Relaxed structures: ZrTi2Pt9

In ZrTi2Pt9, one Ti atom in 4 was replaced by Cr, Hf or Ta. All runs used one cell of 24 atoms, in which the atoms and the lattice relaxed.

ZrTi2Pt9 (P4/mmm), relaxed in r2SCAN:
{"group": "P4/mmm", "cell": {"a": 3.959, "c": 11.851}, "sites": [["Pt", "1c", 0.5, 0.5, 0], ["Pt", "2e", 0, 0.5, 0.5], ["Pt", "2h", 0.5, 0.5, 0.3363], ["Pt", "4i", 0, 0.5, 0.1729], ["Ti", "2g", 0, 0, 0.3361], ["Zr", "1a", 0, 0, 0]]}

ZrTi2Pt9 (P4/mmm), relaxed in PBEsol:
{"group": "P4/mmm", "cell": {"a": 3.936, "c": 11.786}, "sites": [["Pt", "1c", 0.5, 0.5, 0], ["Pt", "2e", 0, 0.5, 0.5], ["Pt", "2h", 0.5, 0.5, 0.3363], ["Pt", "4i", 0, 0.5, 0.1727], ["Ti", "2g", 0, 0, 0.336], ["Zr", "1a", 0, 0, 0]]}

Cr substituting for Ti in ZrTi2Pt9 (P4/mmm), 1 in 4, spin-polarized, relaxed in r2SCAN:
{"group": "I4mm", "cell": {"a": 5.594, "c": 23.697}, "sites": [["Cr", "2a", 0, 0, 0.1685], ["Pt", "4b", 0, 0.5, 0.1682], ["Pt", "4b", 0, 0.5, 0.3322], ["Pt", "4b", 0, 0.5, 0.4996], ["Pt", "8c", 0.2483, 0.2483, 0.7511], ["Pt", "8c", 0.2489, 0.2489, 0.5857], ["Pt", "8c", 0.2499, 0.2499, 0.4135], ["Ti", "2a", 0, 0, 0.3317], ["Ti", "2a", 0, 0, 0.6677], ["Ti", "2a", 0, 0, 0.8293], ["Zr", "2a", 0, 0, 0.0002], ["Zr", "2a", 0, 0, 0.5014]]}

Cr substituting for Ti in ZrTi2Pt9 (P4/mmm), 1 in 4, spin-polarized, relaxed in PBEsol:
{"group": "I4mm", "cell": {"a": 5.558, "c": 23.556}, "sites": [["Cr", "2a", 0, 0, 0.1685], ["Pt", "4b", 0, 0.5, 0.1682], ["Pt", "4b", 0, 0.5, 0.3321], ["Pt", "4b", 0, 0.5, 0.4998], ["Pt", "8c", 0.249, 0.249, 0.7506], ["Pt", "8c", 0.2494, 0.2494, 0.5859], ["Pt", "8c", 0.2499, 0.2499, 0.4136], ["Ti", "2a", 0, 0, 0.3318], ["Ti", "2a", 0, 0, 0.6677], ["Ti", "2a", 0, 0, 0.8297], ["Zr", "2a", 0, 0, 0.0001], ["Zr", "2a", 0, 0, 0.5013]]}

Hf substituting for Ti in ZrTi2Pt9 (P4/mmm), 1 in 4, relaxed in r2SCAN:
{"group": "I4mm", "cell": {"a": 5.619, "c": 23.787}, "sites": [["Hf", "2a", 0, 0, 0.1681], ["Pt", "4b", 0, 0.5, 0.1681], ["Pt", "4b", 0, 0.5, 0.3325], ["Pt", "4b", 0, 0.5, 0.4994], ["Pt", "8c", 0.2475, 0.2475, 0.7514], ["Pt", "8c", 0.2478, 0.2478, 0.5851], ["Pt", "8c", 0.25, 0.25, 0.9135], ["Ti", "2a", 0, 0, 0.3322], ["Ti", "2a", 0, 0, 0.6681], ["Ti", "2a", 0, 0, 0.8329], ["Zr", "2a", 0, 0, 0.499], ["Zr", "2a", 0, 0, 0.9997]]}

Hf substituting for Ti in ZrTi2Pt9 (P4/mmm), 1 in 4, relaxed in PBEsol:
{"group": "I4mm", "cell": {"a": 5.587, "c": 23.652}, "sites": [["Hf", "2a", 0, 0, 0.168], ["Pt", "4b", 0, 0.5, 0.1681], ["Pt", "4b", 0, 0.5, 0.3325], ["Pt", "4b", 0, 0.5, 0.4994], ["Pt", "8c", 0.2475, 0.2475, 0.7514], ["Pt", "8c", 0.2478, 0.2478, 0.5849], ["Pt", "8c", 0.25, 0.25, 0.9137], ["Ti", "2a", 0, 0, 0.3324], ["Ti", "2a", 0, 0, 0.6681], ["Ti", "2a", 0, 0, 0.8329], ["Zr", "2a", 0, 0, 0.499], ["Zr", "2a", 0, 0, 0.9997]]}

Ta substituting for Ti in ZrTi2Pt9 (P4/mmm), 1 in 4, relaxed in r2SCAN:
{"group": "I4mm", "cell": {"a": 5.606, "c": 23.788}, "sites": [["Pt", "4b", 0, 0.5, 0], ["Pt", "4b", 0, 0.5, 0.1681], ["Pt", "4b", 0, 0.5, 0.3319], ["Pt", "8c", 0.2498, 0.2498, 0.5861], ["Pt", "8c", 0.2499, 0.2499, 0.9137], ["Pt", "8c", 0.25, 0.25, 0.25], ["Ta", "2a", 0, 0, 0.1682], ["Ti", "2a", 0, 0, 0.3326], ["Ti", "2a", 0, 0, 0.6683], ["Ti", "2a", 0, 0, 0.8334], ["Zr", "2a", 0, 0, 0.4987], ["Zr", "2a", 0, 0, 0.9995]]}

Ta substituting for Ti in ZrTi2Pt9 (P4/mmm), 1 in 4, relaxed in PBEsol:
{"group": "I4mm", "cell": {"a": 5.575, "c": 23.654}, "sites": [["Pt", "4b", 0, 0.5, 0.1681], ["Pt", "4b", 0, 0.5, 0.332], ["Pt", "4b", 0, 0.5, 0.5], ["Pt", "8c", 0.2496, 0.2496, 0.5859], ["Pt", "8c", 0.2498, 0.2498, 0.7501], ["Pt", "8c", 0.2499, 0.2499, 0.9138], ["Ta", "2a", 0, 0, 0.1681], ["Ti", "2a", 0, 0, 0.3327], ["Ti", "2a", 0, 0, 0.6682], ["Ti", "2a", 0, 0, 0.8335], ["Zr", "2a", 0, 0, 0.4988], ["Zr", "2a", 0, 0, 0.9995]]}
